CuAl2AsSe2 (I-4m2)

The starting structure is a calculated one, made by putting other elements into a structure from the Materials Project or the Crystallography Open Database and relaxing it with the learned potential PET-OMat.

Method
Structure relaxed by HSE06 in our DFT code. Also run on that structure: G0W0@r2SCAN (VASP). Relaxed separately: r2SCAN (our DFT code).

Computing times, on virtual CPUs of a shared AMD EPYC server
Method | k-points | One run
HSE06 (our DFT code) | 7×7×7 | 54 s on 6 CPUs
r2SCAN (our DFT code) | 7×7×7 | 60 s on 1 CPU
MS2 (GPAW) | 7×7×7 | not given
TASK (VASP) | 7×7×7 | not given
DD-r2SCANH (VASP) | 4×4×4 | not given
G0W0@r2SCAN (VASP) | 4×4×4 | not given
evGW0@r2SCAN (VASP) | 3×3×3 | not given
One run is the wall time to compute the 6-atom cell from scratch, at fixed geometry with those k-points, plus any analysis of its bands, orbitals and charges, which differs between methods. One run of DD-r2SCANH (VASP) leaves out the run for its permittivity.

The G0W0@r2SCAN gap is rough, as its basis and k-mesh aren't fully converged.

Structure
data_CuAl2AsSe2
_symmetry_space_group_name_H-M 'I-4m2'
_symmetry_Int_Tables_number 119
_cell_length_a 3.96
_cell_length_b 3.96
_cell_length_c 17.038
_cell_angle_alpha 90
_cell_angle_beta 90
_cell_angle_gamma 90
loop_
_atom_site_label
_atom_site_fract_x
_atom_site_fract_y
_atom_site_fract_z
Al1 0 0 0.3338
Cu1 0 0 0
As1 0 0.5 0.25
Se1 0.5 0 0.0835

Al has 2 As at 2.44 and 2 Se at 2.43 Å; Cu has 4 Se at 2.44 Å.

Properties
Band gap (eV): HSE06 gives 1.83, G0W0@r2SCAN gives 1.54, r2SCAN gives 1.15
Formation energy (eV/atom): HSE06 gives −0.737, r2SCAN gives −0.701
Volume per atom (Å³): HSE06 gives 22.26, r2SCAN gives 22.03
Harmonic-mean electron mass (m_e): r2SCAN gives 0.208
Harmonic-mean hole mass (m_e): r2SCAN gives 0.45

In HSE06 the gap is direct. The self-consistent evGW0@r2SCAN in the program VASP gives a band gap of 1.59 eV. TASK in the program VASP disagrees on the harmonic-mean electron mass, giving 0.324 m_e. All-electron WC in the program FLEUR disagrees on the band gap, giving 0.64 eV.

Stability
At 0 K, HSE06 finds no imaginary vibration at the zone centre.